Relaxed structures: Sr2InTaO6

The crystal structure of Sr2InTaO6 was changed from C2/m to I4/m or P21/c. The composition was held, and the atoms and the lattice relaxed within each structure's symmetry.

Sr2InTaO6 (I4/m), relaxed in r2SCAN (VASP):
{"group": "I4/m", "cell": {"a": 5.717, "c": 8.264}, "sites": [["In", "2a", 0, 0, 0], ["O", "4e", 0, 0, 0.2596], ["O", "8h", 0.1857, 0.2936, 0.5], ["Sr", "4d", 0, 0.5, 0.25], ["Ta", "2b", 0, 0, 0.5]]}

Sr2InTaO6 (P21/c), relaxed in r2SCAN (VASP):
{"group": "P2_1/c", "cell": {"a": 5.746, "b": 5.777, "c": 9.951, "beta": 125.19}, "sites": [["In", "2a", 0, 0, 0], ["O", "4e", 0.1914, 0.0158, 0.2605], ["O", "4e", 0.2623, 0.7065, 0.0352], ["O", "4e", 0.3326, 0.2264, 0.0375], ["Sr", "4e", 0.2556, 0.0292, 0.7496], ["Ta", "2d", 0.5, 0, 0.5]]}

Sr2InTaO6 (P21/c), relaxed in PBEsol (VASP):
{"group": "P2_1/c", "cell": {"a": 5.717, "b": 5.768, "c": 9.908, "beta": 125.16}, "sites": [["In", "2a", 0, 0, 0], ["O", "4e", 0.187, 0.0187, 0.2606], ["O", "4e", 0.2621, 0.7043, 0.0373], ["O", "4e", 0.338, 0.2246, 0.0405], ["Sr", "4e", 0.2566, 0.0335, 0.7494], ["Ta", "2d", 0.5, 0, 0.5]]}
